Relaxed structures: TiCo2Al

The amount of W in TiCo2Al was varied, by putting it in place of one Ti atom in cells of 32 and 16 atoms. In each cell the atoms and the lattice relaxed.

TiCo2Al (Fm-3m), spin-polarized, relaxed in MS-PBEl (VASP):
{"group": "Fm-3m", "cell": {"a": 5.813}, "sites": [["Al", "4b", 0, 0, 0.5], ["Co", "8c", 0.25, 0.25, 0.25], ["Ti", "4a", 0, 0, 0]]}

W substituting for Ti in TiCo2Al (Fm-3m), 12.5% W, spin-polarized, relaxed in PBEsol (our DFT code):
{"group": "Fm-3m", "cell": {"a": 11.55}, "sites": [["Al", "8c", 0.25, 0.25, 0.25], ["Al", "24e", 0, 0, 0.2512], ["Co", "32f", 0.124, 0.124, 0.124], ["Co", "32f", 0.1251, 0.1251, 0.3749], ["Ti", "4b", 0, 0, 0.5], ["Ti", "24d", 0, 0.25, 0.25], ["W", "4a", 0, 0, 0]]}

W substituting for Ti in TiCo2Al (Fm-3m), 12.5% W, spin-polarized, relaxed in r2SCAN (VASP):
{"group": "Fm-3m", "cell": {"a": 11.622}, "sites": [["Al", "8c", 0.25, 0.25, 0.25], ["Al", "24e", 0, 0, 0.251], ["Co", "32f", 0.1239, 0.1239, 0.1239], ["Co", "32f", 0.1251, 0.1251, 0.3749], ["Ti", "4b", 0, 0, 0.5], ["Ti", "24d", 0, 0.25, 0.25], ["W", "4a", 0, 0, 0]]}

W substituting for Ti in TiCo2Al (Fm-3m), 12.5% W, spin-polarized, relaxed in MS-PBEl (VASP):
{"group": "Fm-3m", "cell": {"a": 11.647}, "sites": [["Al", "8c", 0.25, 0.25, 0.25], ["Al", "24e", 0, 0, 0.251], ["Co", "32f", 0.1238, 0.1238, 0.1238], ["Co", "32f", 0.125, 0.125, 0.375], ["Ti", "4b", 0, 0, 0.5], ["Ti", "24d", 0, 0.25, 0.25], ["W", "4a", 0, 0, 0]]}

W substituting for Ti in TiCo2Al (Fm-3m), 25% W, spin-polarized, relaxed in PBEsol (our DFT code):
{"group": "Pm-3m", "cell": {"a": 5.787}, "sites": [["Al", "1b", 0.5, 0.5, 0.5], ["Al", "3d", 0, 0, 0.5], ["Co", "8g", 0.2482, 0.2482, 0.2482], ["Ti", "3c", 0, 0.5, 0.5], ["W", "1a", 0, 0, 0]]}

W substituting for Ti in TiCo2Al (Fm-3m), 25% W, spin-polarized, relaxed in r2SCAN (VASP):
{"group": "Pm-3m", "cell": {"a": 5.822}, "sites": [["Al", "1b", 0.5, 0.5, 0.5], ["Al", "3d", 0, 0, 0.5], ["Co", "8g", 0.248, 0.248, 0.248], ["Ti", "3c", 0, 0.5, 0.5], ["W", "1a", 0, 0, 0]]}

W substituting for Ti in TiCo2Al (Fm-3m), 25% W, spin-polarized, relaxed in MS-PBEl (VASP):
{"group": "Pm-3m", "cell": {"a": 5.832}, "sites": [["Al", "1b", 0.5, 0.5, 0.5], ["Al", "3d", 0, 0, 0.5], ["Co", "8g", 0.2478, 0.2478, 0.2478], ["Ti", "3c", 0, 0.5, 0.5], ["W", "1a", 0, 0, 0]]}
